Relaxed structures: Sn2GeSiO8

One point defect at a time was put into Sn2GeSiO8: O vacancy (site 3 of 4); Si-on-Sn antisite (site 2 of 2); Li interstitial. The perfect cell has 24 atoms. Its lattice was held, and the atoms relaxed.

A neutral O vacancy (site 3 of 4) in Sn2GeSiO8 (Cmm2), 24-atom cell, relaxed in PBE:
23
Lattice="-6.4851 0 0 0 0 6.5011 3.2426 6.0595 -3.2505" pbc="T T T"
O -3.243 2.936 -1.323
Si 0 3.006 -0.206
Sn 0 0.038 0.023
Ge -3.243 1.557 0.026
Sn -3.243 4.483 0.037
O -5.266 1.734 0.107
O -1.219 1.734 0.107
O -1.162 4.343 0.119
O 1.162 4.343 0.119
O -3.243 0.019 1.142
O -3.243 2.931 1.373
O 0 0.079 2.06
Sn 0 4.333 2.975
Sn -3.243 0.042 3.187
Ge 0 1.638 3.239
O -4.488 1.698 3.243
O -1.998 1.698 3.243
Si -3.243 2.998 3.253
O -2.073 4.361 3.255
O 2.073 4.361 3.255
O 0 0.142 4.472
O 0 2.992 4.65
O -3.243 0.132 5.253

A neutral Si-on-Sn antisite (site 2 of 2) in Sn2GeSiO8 (Cmm2), 24-atom cell, relaxed in PBE:
24
Lattice="-6.4851 0 0 0 0 6.5011 3.2426 6.0595 -3.2505" pbc="T T T"
O -3.243 2.941 -1.344
Si 0 0.049 0
O -5.316 1.481 0
Ge -3.243 1.546 0
O -1.169 1.481 0
Si 0 2.907 0
O -1.176 4.325 0
O 1.176 4.325 0
Sn -3.243 4.515 0
O -3.243 0.103 1.224
O -3.243 2.941 1.344
O 0 0.088 1.937
O 0 2.937 1.898
Sn -3.243 0.033 3.251
Ge 0 1.562 3.251
O -4.497 1.722 3.251
O -1.988 1.722 3.251
Si -3.243 3.067 3.251
Sn 0 4.507 3.251
O -2.122 4.578 3.251
O 2.122 4.578 3.251
O 0 0.088 4.564
O 0 2.937 4.603
O -3.243 0.103 5.278

A neutral Li interstitial in Sn2GeSiO8 (Cmm2), 24-atom cell, relaxed in PBE:
{"group": "C2", "cell": {"a": 9.183, "b": 12.119, "c": 6.485, "beta": 134.93}, "sites": [["Ge", "4c", 0.2424, 0.612, 0.478], ["Li", "2a", 0, 0.0229, 0], ["O", "4c", 0.0395, 0.4976, 0.2956], ["O", "4c", 0.0439, 0.9992, 0.3118], ["O", "4c", 0.0607, 0.7334, 0.3195], ["O", "4c", 0.0654, 0.2324, 0.3274], ["O", "4c", 0.2368, 0.6029, 0.1791], ["O", "4c", 0.2371, 0.3815, 0.1713], ["O", "4c", 0.2372, 0.8847, 0.1672], ["O", "4c", 0.2408, 0.0997, 0.1828], ["Si", "4c", 0.2312, 0.4938, 0.9904], ["Sn", "4c", 0.2475, 0.2395, 0.0004], ["Sn", "4c", 0.2499, 0.8701, 0.4996]]}
